Crystal record: Nb2Al2CN3 (Cmmm)

This crystal was derived from Nb2V2CN3 (Cmmm; itself made from NbN by substitution) by replacing V by Al.

VASP relaxed the cell in PBEsol, with PBE PAW potentials (C, N, Al, Nb_sv), a 520 eV cutoff, Gaussian smearing of 0.1 eV. A copy was also relaxed with the machine-learned potential PET-MAD-S 1.6.

Computing times, on virtual CPUs of a shared server
Method | k-points | Work | Runs | Total CPU time
PBEsol (VASP) | 8×8×13 | 6 cells of 8 atoms, relaxed | 40 | 1.7 h
r2SCAN (VASP) | 8×8×13 | 6 cells of 8 atoms, fixed geometry | 16 | 64 min
PET-MAD-S 1.6 | n/a | 6 cells of 8 atoms, relaxed, some with phonons and elastic constants | 178 | 1.1 min
This crystal was computed as one of a series. A total includes any relaxation, mostly from another method's geometry, and further runs for band edges, spin states, other properties or references, whose cells and meshes can differ.

The formation energy's elemental references include diamond-cubic C. The density of states is a broadened average over interpolated bands, and can be 20% or more from the value at the Fermi level itself.

data_Nb2Al2CN3
_symmetry_space_group_name_H-M 'Cmmm'
_symmetry_Int_Tables_number 65
_cell_length_a 6.012
_cell_length_b 8.807
_cell_length_c 3
_cell_angle_alpha 90
_cell_angle_beta 90
_cell_angle_gamma 90
loop_
_atom_site_label
_atom_site_fract_x
_atom_site_fract_y
_atom_site_fract_z
C1 0 0 0.5
N1 0.25 0.25 0
N2 0 0.5 0.5
Al1 0.2528 0 0
Nb1 0 0.2387 0.5

Method | Formation energy (eV/atom) | Volume per atom (Å³) | Density of states at E_F (states/eV per atom)
PBEsol | −0.858 | 9.93 | 0.25
PET-MAD-S 1.6 | −0.875 | 9.93 | n/a

It has no band gap in PBEsol, and the states at the Fermi level are mainly Nb d.

At 0 K, PET-MAD-S 1.6 finds it unstable, with imaginary vibration at the zone centre (down to 50i cm⁻¹).